Computed properties of Hf7TaC5 (Cm)

This crystal was built from Hf8C5 (R-3m; itself made from Ti8C5 by substitution) by replacing 12.5% of the Hf by Ta in an ordered pattern.

How was it computed?
The DFT code relaxed the cell in PBEsol, with the DFT code's soft PAW datasets, plane waves to 420 eV, Gaussian smearing of 0.1 eV. A copy was also relaxed with the machine-learned potential MACE-MPA-0.

Computing times, on virtual CPUs of a shared Intel Xeon (Granite Rapids) server
Method | k-points | One run
PBEsol | 6×6×6 | 3.3 min on 4 CPUs
r2SCAN | 6×6×6 | 6.6 min on 1 CPU
MACE-MPA-0 | n/a | under 1 s on 1 CPU
One run is the wall time to compute the 13-atom cell from scratch, at fixed geometry with those k-points, plus any analysis of its bands, orbitals and charges, which differs between methods.

The density of states is a broadened average over interpolated bands, and can be 20% or more from the value at the Fermi level itself. The formation energy's elemental references include diamond-cubic C.

What does the calculation predict?
Method | Formation energy (eV/atom) | Volume per atom (Å³) | Bulk modulus (GPa) | Density of states within 0.4 eV of E_F (states/eV per atom)
PBEsol | −0.808 | 14.61 | n/a | 0.37
MACE-MPA-0 | −0.790 | 14.89 | 191 | n/a

It has no band gap in PBEsol, and the states at the Fermi level are mainly Hf d.

What is known of its stability?
At 0 K, MACE-MPA-0 finds no imaginary vibration at the zone centre. Its PBEsol energy of mixing from Hf8C5 and Ta8C5 in the R-3m structure is −11 meV/atom.

Where are the atoms?
Monoclinic, Cm (No. 8), with a = 11.071 Å, b = 6.488 Å, c = 6.496 Å, β = 125.5°
C 4b (0.2500, 0.246, 0.003), 2a (0.0002, 0, 0.500), 2a (0.4952, 0, 0.497), 2a (0.0045, 0, 0.005)
Ta 2a (0.2501, 0, 0.226)
Hf 4b (0.0007, 0.244, 0.745), 4b (0.4992, 0.255, 0.255), 2a (0.7497, 0, 0.767), 2a (0.2470, 0, 0.754), 2a (0.7535, 0, 0.245)